Pt2Ni6GeSi3 (Pm)

The starting structure is that of Ni2Si (Pnma), with 1/4 of the Si replaced by Ge and 1/4 of the Ni replaced by Pt in one ordered arrangement.

We optimised the atoms and lattice with plane-wave PBEsol in our DFT code, keeping the symmetry. For comparison we relaxed it with the machine-learned potential SevenNet-l3i5.

Computing times, on virtual CPUs of a shared Intel Xeon (Granite Rapids) server
Method | k-points | One run
PBEsol (our DFT code) | 6×8×4 | 2.7 min on 2 CPUs
r2SCAN (VASP) | 6×8×4 | not given
SevenNet-l3i5 | n/a | under 1 s on 1 CPU
One run is the wall time to compute the 12-atom cell from scratch, at fixed geometry with those k-points, plus any analysis of its bands, orbitals and charges, which differs between methods.

The properties listed below are for a state with no moment on Ni. The density of states is a broadened average over interpolated bands, and can be 20% or more from the value at the Fermi level itself. A review of the runs doubts the density of states, as the average over energy may be far from the value at the Fermi level itself, and can even change the other way.

The crystal is monoclinic (Pm). Its primitive cell in extended XYZ format, in Å:
12
Lattice="5.3193 0 0.0205 0 -3.7383 0 -0.0254 0 -7.1807" pbc="T T T"
Si 3.69 -1.869 -4.454
Si 4.07 0 -0.803
Si 1.289 -1.869 -6.361
Ni 2.43 0 -5.058
Ni 2.829 -1.869 -2.046
Ni 0.21 -1.869 -1.3
Ni 1.845 0 -0.425
Ni 3.483 -1.869 -6.739
Ni 0.895 -1.869 -4.067
Ge 1.505 0 -2.731
Pt 5.141 0 -5.838
Pt 4.377 0 -3.138

At 0 K, SevenNet-l3i5 finds no imaginary vibration in a supercell of 48 atoms.

Property | PBEsol | SevenNet-l3i5
Formation energy (eV/atom) | −0.543 | −0.533
Volume per atom (Å³) | 11.90 | 12.45
Bulk modulus (GPa) | n/a | 174
Density of states within 0.4 eV of E_F (states/eV per atom) | 0.38 | n/a

It has no band gap in PBEsol.